Relaxed structures: SnPt3Se8

One point defect at a time was put into SnPt3Se8: Se vacancy (site 1 of 4); Pt-on-Se antisite (site 1 of 4); Pt vacancy (site 2 of 2). The perfect cell has 36 atoms. Its lattice was held, and the atoms relaxed.

A neutral Se vacancy (site 1 of 4) in SnPt3Se8 (P-3m1), 36-atom cell, relaxed in r2SCAN+D3(BJ):
{"group": "P31m", "cell": {"a": 6.496, "c": 21.964}, "sites": [["Pt", "3c", 0, 0.6657, 0.7689], ["Pt", "3c", 0, 0.6661, 0.2313], ["Pt", "3c", 0, 0.6695, 0.0018], ["Se", "1a", 0, 0, 0.1718], ["Se", "1a", 0, 0, 0.4264], ["Se", "1a", 0, 0, 0.7108], ["Se", "2b", "1/3", "2/3", 0.1735], ["Se", "2b", "1/3", "2/3", 0.4265], ["Se", "2b", "1/3", "2/3", 0.7099], ["Se", "2b", "1/3", "2/3", 0.9431], ["Se", "3c", 0, 0.3233, 0.0571], ["Se", "3c", 0, 0.3308, 0.8275], ["Se", "3c", 0, 0.333, 0.2901], ["Se", "3c", 0, 0.3332, 0.5724], ["Sn", "3c", 0, 0.6667, 0.4996]]}

A neutral Se vacancy (site 1 of 4) in SnPt3Se8 (P-3m1), 36-atom cell, relaxed in rVV10:
{"group": "P31m", "cell": {"a": 6.674, "c": 21.492}, "sites": [["Pt", "3c", 0, 0.6656, 0.7649], ["Pt", "3c", 0, 0.6659, 0.2357], ["Pt", "3c", 0, 0.6691, 0.001], ["Se", "1a", 0, 0, 0.1736], ["Se", "1a", 0, 0, 0.4226], ["Se", "1a", 0, 0, 0.7049], ["Se", "2b", "1/3", "2/3", 0.1758], ["Se", "2b", "1/3", "2/3", 0.423], ["Se", "2b", "1/3", "2/3", 0.7039], ["Se", "2b", "1/3", "2/3", 0.9406], ["Se", "3c", 0, 0.3202, 0.0583], ["Se", "3c", 0, 0.3317, 0.8256], ["Se", "3c", 0, 0.3326, 0.2965], ["Se", "3c", 0, 0.3332, 0.576], ["Sn", "3c", 0, 0.6666, 0.4996]]}

A neutral Pt-on-Se antisite (site 1 of 4) in SnPt3Se8 (P-3m1), 36-atom cell, relaxed in r2SCAN+D3(BJ):
{"group": "P31m", "cell": {"a": 6.496, "c": 21.964}, "sites": [["Pt", "1a", 0, 0, 0.9243], ["Pt", "3c", 0, 0.6654, 0.7735], ["Pt", "3c", 0, 0.6665, 0.2304], ["Pt", "3c", 0, 0.6691, 0.9937], ["Se", "1a", 0, 0, 0.1718], ["Se", "1a", 0, 0, 0.4298], ["Se", "1a", 0, 0, 0.7157], ["Se", "2b", "1/3", "2/3", 0.1721], ["Se", "2b", "1/3", "2/3", 0.43], ["Se", "2b", "1/3", "2/3", 0.7148], ["Se", "2b", "1/3", "2/3", 0.9365], ["Se", "3c", 0, 0.3187, 0.8337], ["Se", "3c", 0, 0.3276, 0.0511], ["Se", "3c", 0, 0.3331, 0.2893], ["Se", "3c", 0, 0.3332, 0.5759], ["Sn", "3c", 0, 0.6669, 0.5029]]}

A neutral Pt-on-Se antisite (site 1 of 4) in SnPt3Se8 (P-3m1), 36-atom cell, relaxed in rVV10:
{"group": "P31m", "cell": {"a": 6.674, "c": 21.492}, "sites": [["Pt", "1a", 0, 0, 0.9242], ["Pt", "3c", 0, 0.6658, 0.7674], ["Pt", "3c", 0, 0.6663, 0.2348], ["Pt", "3c", 0, 0.6691, 0.9963], ["Se", "1a", 0, 0, 0.174], ["Se", "1a", 0, 0, 0.4251], ["Se", "1a", 0, 0, 0.7072], ["Se", "2b", "1/3", "2/3", 0.1745], ["Se", "2b", "1/3", "2/3", 0.4255], ["Se", "2b", "1/3", "2/3", 0.7072], ["Se", "2b", "1/3", "2/3", 0.9368], ["Se", "3c", 0, 0.3179, 0.8302], ["Se", "3c", 0, 0.3269, 0.0556], ["Se", "3c", 0, 0.333, 0.2957], ["Se", "3c", 0, 0.3331, 0.5785], ["Sn", "3c", 0, 0.6671, 0.502]]}

A neutral Pt vacancy (site 2 of 2) in SnPt3Se8 (P-3m1), 36-atom cell, relaxed in r2SCAN+D3(BJ):
{"group": "P-31m", "cell": {"a": 6.496, "c": 21.964}, "sites": [["Pt", "2c", "1/3", "2/3", 0], ["Pt", "2e", 0, 0, 0.2226], ["Pt", "4h", "1/3", "2/3", 0.2222], ["Se", "6k", 0, 0.3333, 0.4269], ["Se", "6k", 0, 0.3334, 0.7189], ["Se", "6k", 0, 0.3357, 0.1636], ["Se", "6k", 0, 0.3443, 0.9409], ["Sn", "1b", 0, 0, 0.5], ["Sn", "2d", "1/3", "2/3", 0.5]]}

A neutral Pt vacancy (site 2 of 2) in SnPt3Se8 (P-3m1), 36-atom cell, relaxed in rVV10:
{"group": "P-31m", "cell": {"a": 6.674, "c": 21.492}, "sites": [["Pt", "2c", "1/3", "2/3", 0], ["Pt", "2e", 0, 0, 0.2312], ["Pt", "4h", "1/3", "2/3", 0.2311], ["Se", "6k", 0, 0.3327, 0.7085], ["Se", "6k", 0, 0.3334, 0.4233], ["Se", "6k", 0, 0.3364, 0.1699], ["Se", "6k", 0, 0.3449, 0.9386], ["Sn", "1b", 0, 0, 0.5], ["Sn", "2d", "1/3", "2/3", 0.5]]}
